Relaxed structures: CaRh2GaGe

Films of CaRh2GaGe with (100) faces were cut to different thicknesses. Each has the bulk's composition, and bare surfaces. Indices refer to the conventional cell of the ordered crystal (I4mm). The in-plane lattice was held at the bulk's, and all atoms relaxed.

CaRh2GaGe (I4mm), relaxed in PBEsol:
{"group": "I4mm", "cell": {"a": 4.159, "c": 10.209}, "sites": [["Ca", "2a", 0, 0, 0.9996], ["Ga", "2a", 0, 0, 0.6259], ["Ge", "2a", 0, 0, 0.3722], ["Rh", "4b", 0, 0.5, 0.2528]]}

The (100) surface of CaRh2GaGe (I4mm), 4.2 Å film, relaxed in r2SCAN:
10
Lattice="4.1903 0 0 0 10.2415 0 0 0 15.0795" pbc="T T F"
Ga 2.095 8.899 6.247
Ge 2.095 1.435 6.32
Rh 0 7.698 6.591
Rh 0 2.475 6.721
Ca 2.095 5.062 6.769
Ca 0 10.183 8.311
Rh 2.095 7.596 8.359
Rh 2.095 2.577 8.488
Ga 0 3.778 8.833
Ge 0 6.556 8.76

The (100) surface of CaRh2GaGe (I4mm), 4.2 Å film, relaxed in PBEsol:
10
Lattice="4.1593 0 0 0 10.2088 0 0 0 15.0795" pbc="T T F"
Ga 2.08 8.893 6.229
Ge 2.08 1.414 6.295
Rh 0 7.669 6.612
Rh 0 2.469 6.741
Ca 2.08 5.043 6.776
Rh 2.08 7.573 8.339
Ca 0 10.148 8.304
Rh 2.08 2.565 8.467
Ge 0 6.518 8.784
Ga 0 3.789 8.85

The (100) surface of CaRh2GaGe (I4mm), 6.2 Å film, relaxed in r2SCAN:
15
Lattice="4.1903 0 0 0 10.2415 0 0 0 17.1591" pbc="T T F"
Ge 2.095 1.371 6.384
Ga 2.095 8.893 6.417
Ca 2.095 5.17 6.543
Rh 0 2.458 6.632
Rh 0 7.699 6.618
Ca 0 0.013 8.58
Rh 2.095 2.53 8.58
Ga 0 3.865 8.58
Ge 0 6.382 8.58
Rh 2.095 7.619 8.58
Rh 0 2.458 10.527
Rh 0 7.699 10.541
Ca 2.095 5.17 10.616
Ga 2.095 8.893 10.742
Ge 2.095 1.371 10.775

The (100) surface of CaRh2GaGe (I4mm), 6.2 Å film, relaxed in PBEsol:
15
Lattice="4.1593 0 0 0 10.2088 0 0 0 17.1591" pbc="T T F"
Ge 2.08 1.348 6.397
Ga 2.08 8.88 6.413
Rh 0 2.453 6.65
Ca 2.08 5.156 6.558
Rh 0 7.67 6.627
Ca 0 0.002 8.58
Rh 2.08 2.515 8.58
Ga 0 3.872 8.58
Ge 0 6.354 8.58
Rh 2.08 7.606 8.58
Rh 0 2.453 10.51
Rh 0 7.67 10.532
Ca 2.08 5.156 10.601
Ga 2.08 8.88 10.746
Ge 2.08 1.348 10.762

The (100) surface of CaRh2GaGe (I4mm), 8.3 Å film, relaxed in r2SCAN:
20
Lattice="4.1903 0 0 0 10.2415 0 0 0 19.2386" pbc="T T F"
Ge 2.095 1.441 6.328
Ga 2.095 8.846 6.358
Ca 2.095 5.133 6.532
Rh 0 2.526 6.618
Rh 0 7.644 6.624
Ca 0 0.022 8.434
Rh 2.095 2.55 8.549
Rh 2.095 7.615 8.556
Ga 0 3.847 8.656
Ge 0 6.395 8.651
Ge 2.095 1.274 10.587
Ga 2.095 8.968 10.582
Rh 0 2.495 10.683
Rh 0 7.67 10.69
Ca 2.095 5.143 10.805
Rh 2.095 2.523 12.615
Rh 2.095 7.647 12.62
Ca 0 0.012 12.707
Ga 0 3.726 12.88
Ge 0 6.562 12.91

The (100) surface of CaRh2GaGe (I4mm), 8.3 Å film, relaxed in PBEsol:
20
Lattice="4.1593 0 0 0 10.2088 0 0 0 19.2386" pbc="T T F"
Ge 2.08 1.411 6.339
Ga 2.08 8.842 6.365
Rh 0 2.517 6.634
Ca 2.08 5.122 6.555
Rh 0 7.621 6.648
Ca 0 0.017 8.446
Rh 2.08 2.536 8.547
Rh 2.08 7.595 8.561
Ga 0 3.846 8.662
Ge 0 6.366 8.665
Ge 2.08 1.261 10.573
Ga 2.08 8.95 10.577
Rh 0 2.49 10.678
Rh 0 7.64 10.692
Ca 2.08 5.121 10.793
Rh 2.08 2.517 12.59
Rh 2.08 7.622 12.605
Ca 0 0.017 12.684
Ga 0 3.738 12.874
Ge 0 6.515 12.899

The (100) surface of CaRh2GaGe (I4mm), 10.4 Å film, relaxed in r2SCAN:
25
Lattice="4.1903 0 0 0 10.2415 0 0 0 21.3182" pbc="T T F"
Ga 2.095 8.86 6.349
Ge 2.095 1.406 6.354
Ca 2.095 5.14 6.538
Rh 0 2.506 6.613
Rh 0 7.659 6.607
Ca 0 0.005 8.456
Rh 2.095 2.523 8.568
Ga 0 3.839 8.626
Ge 0 6.418 8.624
Rh 2.095 7.653 8.563
Ge 2.095 1.294 10.659
Rh 0 2.496 10.659
Ca 2.095 5.151 10.659
Rh 0 7.693 10.659
Ga 2.095 8.956 10.659
Ga 0 3.839 12.692
Ge 0 6.418 12.694
Rh 2.095 2.523 12.75
Rh 2.095 7.653 12.755
Ca 0 0.005 12.862
Rh 0 2.506 14.705
Rh 0 7.659 14.711
Ca 2.095 5.14 14.781
Ge 2.095 1.406 14.964
Ga 2.095 8.86 14.969

The (100) surface of CaRh2GaGe (I4mm), 10.4 Å film, relaxed in PBEsol:
25
Lattice="4.1593 0 0 0 10.2088 0 0 0 21.3182" pbc="T T F"
Ge 2.08 1.384 6.377
Ga 2.08 8.855 6.367
Rh 0 2.5 6.644
Ca 2.08 5.119 6.572
Rh 0 7.636 6.639
Ca 0 0.001 8.475
Rh 2.08 2.51 8.581
Ga 0 3.844 8.646
Ge 0 6.383 8.643
Rh 2.08 7.631 8.575
Ge 2.08 1.276 10.659
Rh 0 2.485 10.659
Ca 2.08 5.134 10.659
Rh 0 7.67 10.659
Ga 2.08 8.942 10.659
Rh 2.08 2.51 12.737
Ga 0 3.844 12.672
Ge 0 6.383 12.675
Rh 2.08 7.631 12.743
Ca 0 0.001 12.843
Rh 0 2.5 14.674
Ca 2.08 5.119 14.746
Rh 0 7.636 14.679
Ge 2.08 1.384 14.941
Ga 2.08 8.855 14.952
